Crystal record: SrPbZr2O6 (Amm2)

This crystal was modelled from CaPbZr2O6 (Amm2; itself made from CaPbTi2O6 by substitution) by replacing Ca by Sr.

How was it computed?
Quantum ESPRESSO relaxed the cell in PBEsol, with GBRV 1.5 ultrasoft PBEsol pseudopotentials, cutoffs of 40 Ry for the orbitals and 320 Ry for the density, and Gaussian smearing of 0.02 eV. That geometry also served for the hybrid HSEsol (VASP). A copy was also relaxed with the machine-learned potential MACE-MPA-0+D3(BJ).

Computing times, on virtual CPUs of a shared server
Method | k-points | One run
PBEsol (Quantum ESPRESSO) | 6×4×4 | 1.9 min on 2 CPUs
HSEsol (VASP) | 3×2×2 | not given
MACE-MPA-0+D3(BJ) | n/a | under 1 s on 1 CPU
One run is the wall time to compute the 10-atom cell from scratch, at fixed geometry with those k-points, plus any analysis of its bands, orbitals and charges, which differs between methods.

Spin-orbit coupling is left out of the properties listed below, though the crystal holds Pb.

What does the calculation predict?
Property | Method and value
Band gap (eV) | PBEsol gives 3.26, HSEsol gives 4.44
Formation energy (eV/atom) | PBEsol gives −2.971, MACE-MPA-0+D3(BJ) gives −3.065
Volume per atom (Å³) | PBEsol gives 14.04, MACE-MPA-0+D3(BJ) gives 14.48
Bulk modulus (GPa) | MACE-MPA-0+D3(BJ) gives 125
Harmonic-mean electron mass (m_e) | PBEsol gives 0.710

In PBEsol the gap is direct; the valence edge is mainly O p and Pb s; the conduction edge is mainly Zr d.

What is known of its stability?
At 0 K, MACE-MPA-0+D3(BJ) finds it unstable, with imaginary vibration in a supercell of 80 atoms (down to 92i cm⁻¹).

Where are the atoms?
Orthorhombic, Amm2 (No. 38), with a = 4.146 Å, b = 8.201 Å, c = 8.259 Å
O 4e (1/2, 0.198, 0.013), 4d (0, 0.233, 0.278), 2b (1/2, 0, 0.317), 2b (1/2, 0, 0.736)
Sr 2a (0, 0, 0.982)
Zr 4e (1/2, 0.250, 0.251)
Pb 2a (0, 0, 0.472)